Relaxed structures: Al2BP3

Biaxial strain was applied to Al2BP3 in the (0001) plane. Positive strain is tensile. Indices refer to the conventional cell of the ordered crystal (P3m1). On the cubic axes of the simpler crystal in which B and Al aren't told apart, (0001) is of the type {111}. The atoms and the rest of the lattice relaxed, so that the only stress is the imposed one.

Al2BP3 (P3m1), -0.8% biaxial strain in the (0001) plane, relaxed in PBEsol (Quantum ESPRESSO):
{"group": "P3m1", "cell": {"a": 3.606, "c": 9.168}, "sites": [["Al", "1a", 0, 0, 0.9848], ["Al", "1c", "2/3", "1/3", 0.3432], ["B", "1b", "1/3", "2/3", 0.6611], ["P", "1a", 0, 0, 0.7265], ["P", "1b", "1/3", "2/3", 0.4466], ["P", "1c", "2/3", "1/3", 0.0879]]}

Al2BP3 (P3m1), -1.6% biaxial strain in the (0001) plane, relaxed in PBEsol (Quantum ESPRESSO):
{"group": "P3m1", "cell": {"a": 3.577, "c": 9.202}, "sites": [["Al", "1a", 0, 0, 0.9838], ["Al", "1c", "2/3", "1/3", 0.3426], ["B", "1b", "1/3", "2/3", 0.6612], ["P", "1a", 0, 0, 0.7265], ["P", "1b", "1/3", "2/3", 0.4474], ["P", "1c", "2/3", "1/3", 0.0885]]}

Al2BP3 (P3m1), -2.4% biaxial strain in the (0001) plane, relaxed in PBEsol (Quantum ESPRESSO):
{"group": "P3m1", "cell": {"a": 3.547, "c": 9.235}, "sites": [["Al", "1a", 0, 0, 0.9828], ["Al", "1c", "2/3", "1/3", 0.3421], ["B", "1b", "1/3", "2/3", 0.6612], ["P", "1a", 0, 0, 0.7264], ["P", "1b", "1/3", "2/3", 0.4483], ["P", "1c", "2/3", "1/3", 0.0891]]}

Al2BP3 (P3m1), -2.4% biaxial strain in the (0001) plane, other dimensions held, relaxed in PBEsol (Quantum ESPRESSO):
{"group": "P3m1", "cell": {"a": 3.547, "c": 9.134}, "sites": [["Al", "1a", 0, 0, 0.9831], ["Al", "1c", "2/3", "1/3", 0.3422], ["B", "1b", "1/3", "2/3", 0.6619], ["P", "1a", 0, 0, 0.7263], ["P", "1b", "1/3", "2/3", 0.4479], ["P", "1c", "2/3", "1/3", 0.0886]]}
